Relaxed structures: Al2Tl2SSe3

In Al2Tl2SSe3, every S atom was replaced by O or Te. Each began in the structure of Al2Tl2SSe3, and the atoms and the lattice relaxed within its symmetry.

Al2Tl2SSe3 (P3m1), relaxed in HSEsol (our DFT code):
{"group": "P3m1", "cell": {"a": 3.682, "c": 15.165}, "sites": [["Al", "1c", "2/3", "1/3", 0.2404], ["Al", "1c", "2/3", "1/3", 0.7481], ["S", "1b", "1/3", "2/3", 0.1579], ["Se", "1a", 0, 0, 0.3333], ["Se", "1a", 0, 0, 0.6564], ["Se", "1b", "1/3", "2/3", 0.841], ["Tl", "1a", 0, 0, 0.0011], ["Tl", "1b", "1/3", "2/3", 0.4932]]}

Al2Tl2SSe3 (P3m1), relaxed in HSE06 (our DFT code):
{"group": "P3m1", "cell": {"a": 3.72, "c": 15.374}, "sites": [["Al", "1c", "2/3", "1/3", 0.2405], ["Al", "1c", "2/3", "1/3", 0.7481], ["S", "1b", "1/3", "2/3", 0.1591], ["Se", "1a", 0, 0, 0.3321], ["Se", "1a", 0, 0, 0.6577], ["Se", "1b", "1/3", "2/3", 0.8398], ["Tl", "1a", 0, 0, 0.001], ["Tl", "1b", "1/3", "2/3", 0.4931]]}

Al2Tl2OSe3 (P3m1), unstable to distortion according to a learned potential, relaxed in PBEsol (our DFT code):
{"group": "P3m1", "cell": {"a": 3.545, "c": 14.749}, "sites": [["Al", "1c", "2/3", "1/3", 0.22], ["Al", "1c", "2/3", "1/3", 0.7542], ["O", "1b", "1/3", "2/3", 0.1649], ["Se", "1a", 0, 0, 0.3192], ["Se", "1a", 0, 0, 0.6571], ["Se", "1b", "1/3", "2/3", 0.8543], ["Tl", "1a", 0, 0, 0.0196], ["Tl", "1b", "1/3", "2/3", 0.4822]]}

Al2Tl2OSe3 (P3m1), unstable to distortion according to a learned potential, relaxed in HSE06 (our DFT code):
{"group": "P3m1", "cell": {"a": 3.576, "c": 14.851}, "sites": [["Al", "1c", "2/3", "1/3", 0.2213], ["Al", "1c", "2/3", "1/3", 0.7543], ["O", "1b", "1/3", "2/3", 0.1648], ["Se", "1a", 0, 0, 0.3175], ["Se", "1a", 0, 0, 0.6592], ["Se", "1b", "1/3", "2/3", 0.8527], ["Tl", "1a", 0, 0, 0.0188], ["Tl", "1b", "1/3", "2/3", 0.4828]]}

Al2Tl2TeSe3 (P3m1), relaxed in PBEsol (our DFT code):
{"group": "P3m1", "cell": {"a": 3.813, "c": 15.478}, "sites": [["Al", "1c", "2/3", "1/3", 0.2577], ["Al", "1c", "2/3", "1/3", 0.7432], ["Se", "1a", 0, 0, 0.3457], ["Se", "1a", 0, 0, 0.6536], ["Se", "1b", "1/3", "2/3", 0.8319], ["Te", "1b", "1/3", "2/3", 0.1517], ["Tl", "1a", 0, 0, 0.9862], ["Tl", "1b", "1/3", "2/3", 0.5014]]}

Al2Tl2TeSe3 (P3m1), relaxed in optPBE-vdW (VASP):
{"group": "P3m1", "cell": {"a": 3.897, "c": 15.942}, "sites": [["Al", "1c", "2/3", "1/3", 0.2573], ["Al", "1c", "2/3", "1/3", 0.7431], ["Se", "1a", 0, 0, 0.3438], ["Se", "1a", 0, 0, 0.6556], ["Se", "1b", "1/3", "2/3", 0.8301], ["Te", "1b", "1/3", "2/3", 0.1543], ["Tl", "1a", 0, 0, 0.986], ["Tl", "1b", "1/3", "2/3", 0.5011]]}

Al2Tl2TeSe3 (P3m1), relaxed in HSEsol (our DFT code):
{"group": "P3m1", "cell": {"a": 3.811, "c": 15.466}, "sites": [["Al", "1c", "2/3", "1/3", 0.2568], ["Al", "1c", "2/3", "1/3", 0.7433], ["Se", "1a", 0, 0, 0.3444], ["Se", "1a", 0, 0, 0.6546], ["Se", "1b", "1/3", "2/3", 0.831], ["Te", "1b", "1/3", "2/3", 0.1532], ["Tl", "1a", 0, 0, 0.9873], ["Tl", "1b", "1/3", "2/3", 0.5008]]}

Al2Tl2TeSe3 (P3m1), relaxed in HSE06 (our DFT code):
{"group": "P3m1", "cell": {"a": 3.85, "c": 15.73}, "sites": [["Al", "1c", "2/3", "1/3", 0.2566], ["Al", "1c", "2/3", "1/3", 0.7433], ["Se", "1a", 0, 0, 0.3429], ["Se", "1a", 0, 0, 0.656], ["Se", "1b", "1/3", "2/3", 0.8296], ["Te", "1b", "1/3", "2/3", 0.1548], ["Tl", "1a", 0, 0, 0.9873], ["Tl", "1b", "1/3", "2/3", 0.5009]]}
